Crystal record: AuCu3Sn4 (C2)

The starting structure is that of SnCu (P6_3/mmc), with 1/4 of the Cu replaced by Au in one ordered arrangement.

The geometry is from r2SCAN (our DFT code, 500 eV cutoff) under symmetry constraints. Values from LDA (our DFT code) and the machine-learned potential PET-MAD-S 1.6 follow a separate relaxation.

Computing times, on virtual CPUs of a shared Intel Xeon (Granite Rapids) server
Method | k-points | One run
r2SCAN (our DFT code) | 5×5×4 | 2.9 min on 8 CPUs
r2SCAN (VASP) | 5×5×4 | not given
LDA (our DFT code) | 5×5×4 | 2.8 min on 4 CPUs
r2SCAN+rVV10 (our DFT code) | 5×5×4 | 4.6 min on 2 CPUs
PET-MAD-S 1.6 | n/a | under 1 s on 1 CPU
One run is the wall time to compute the 16-atom cell from scratch, at fixed geometry with those k-points, plus any analysis of its bands, orbitals and charges, which differs between methods.

The density of states is a broadened average over interpolated bands, and can be 20% or more from the value at the Fermi level itself. The k-mesh alone can make changes of about 3% in the density of states, so its trend here is hardly resolved.

data_AuCu3Sn4
_symmetry_space_group_name_H-M 'C2'
_symmetry_Int_Tables_number 5
_cell_length_a 11.103
_cell_length_b 7.294
_cell_length_c 8.409
_cell_angle_alpha 90
_cell_angle_beta 112.16
_cell_angle_gamma 90
loop_
_atom_site_label
_atom_site_fract_x
_atom_site_fract_y
_atom_site_fract_z
Cu1 0.369 0.3735 0.1822
Cu2 0.1236 0.3792 0.0624
Cu3 0.1197 0.3781 0.5578
Sn1 0 0.05 0.5
Sn2 0.2488 0.2139 0.3666
Sn3 0.4932 0.0344 0.2455
Sn4 0.2559 0.7018 0.1207
Sn5 0 0.0503 0
Au1 0.1256 0.8689 0.3111

At 0 K, PET-MAD-S 1.6 finds no imaginary vibration in a supercell of 64 atoms.

Method | Formation energy (eV/atom) | Volume per atom (Å³) | Bulk modulus (GPa) | Density of states within 0.4 eV of E_F (states/eV per atom)
r2SCAN | −0.027 | 19.71 | n/a | 0.31
LDA | −0.102 | 18.78 | n/a | 0.32
PET-MAD-S 1.6 | −0.017 | 19.78 | 84 | n/a

It has no band gap in r2SCAN.